Relaxed structures: LiZnP

In LiZnP, one Li atom in 16 was replaced by Mg, Ni or Pb. All runs used one cell of 48 atoms, in which the atoms and the lattice relaxed.

Mg substituting for Li in LiZnP (F-43m), 1 in 16, relaxed in r2SCAN (VASP):
{"group": "I-43m", "cell": {"a": 11.449}, "sites": [["Li", "6b", 0, 0, 0.5], ["Li", "24g", 0.0006, 0.2513, 0.7487], ["Mg", "2a", 0, 0, 0], ["P", "8c", 0.1261, 0.1261, 0.1261], ["P", "24g", 0.1246, 0.375, 0.375], ["Zn", "8c", 0.2479, 0.2479, 0.7521], ["Zn", "12d", 0, 0.25, 0.5], ["Zn", "12e", 0, 0, 0.2556]]}

Mg substituting for Li in LiZnP (F-43m), 1 in 16, relaxed in LDA (VASP):
{"group": "I-43m", "cell": {"a": 11.265}, "sites": [["Li", "6b", 0, 0, 0.5], ["Li", "24g", 0.0007, 0.2508, 0.7492], ["Mg", "2a", 0, 0, 0], ["P", "8c", 0.1268, 0.1268, 0.1268], ["P", "24g", 0.1245, 0.3749, 0.3749], ["Zn", "8c", 0.2475, 0.2475, 0.7525], ["Zn", "12d", 0, 0.25, 0.5], ["Zn", "12e", 0, 0, 0.2554]]}

Ni substituting for Li in LiZnP (F-43m), 1 in 16, relaxed in r2SCAN (VASP):
{"group": "I-43m", "cell": {"a": 11.376}, "sites": [["Li", "6b", 0, 0, 0.5], ["Li", "24g", 0.0017, 0.2487, 0.2487], ["Ni", "2a", 0, 0, 0], ["P", "8c", 0.1217, 0.1217, 0.1217], ["P", "24g", 0.125, 0.125, 0.6255], ["Zn", "8c", 0.2499, 0.2499, 0.2499], ["Zn", "12d", 0, 0.25, 0.5], ["Zn", "12e", 0, 0, 0.2475]]}

Ni substituting for Li in LiZnP (F-43m), 1 in 16, relaxed in LDA (VASP):
{"group": "I-43m", "cell": {"a": 11.188}, "sites": [["Li", "6b", 0, 0, 0.5], ["Li", "24g", 0.0012, 0.2491, 0.2491], ["Ni", "2a", 0, 0, 0], ["P", "8c", 0.1217, 0.1217, 0.1217], ["P", "24g", 0.1251, 0.1251, 0.6255], ["Zn", "8c", 0.2491, 0.2491, 0.2491], ["Zn", "12d", 0, 0.25, 0.5], ["Zn", "12e", 0, 0, 0.2478]]}

Pb substituting for Li in LiZnP (F-43m), 1 in 16, relaxed in r2SCAN (VASP):
{"group": "I-43m", "cell": {"a": 11.563}, "sites": [["Li", "6b", 0, 0, 0.5], ["Li", "24g", 0.0008, 0.2512, 0.2512], ["P", "8c", 0.1362, 0.1362, 0.1362], ["P", "24g", 0.1243, 0.1243, 0.6244], ["Pb", "2a", 0, 0, 0], ["Zn", "8c", 0.2435, 0.2435, 0.7565], ["Zn", "12d", 0, 0.25, 0.5], ["Zn", "12e", 0, 0, 0.262]]}

Pb substituting for Li in LiZnP (F-43m), 1 in 16, relaxed in LDA (VASP):
{"group": "I-43m", "cell": {"a": 11.37}, "sites": [["Li", "6b", 0, 0, 0.5], ["Li", "24g", 0.0001, 0.2516, 0.7484], ["P", "8c", 0.1365, 0.1365, 0.1365], ["P", "24g", 0.1242, 0.3756, 0.3756], ["Pb", "2a", 0, 0, 0], ["Zn", "8c", 0.2429, 0.2429, 0.7571], ["Zn", "12d", 0, 0.25, 0.5], ["Zn", "12e", 0, 0, 0.2612]]}
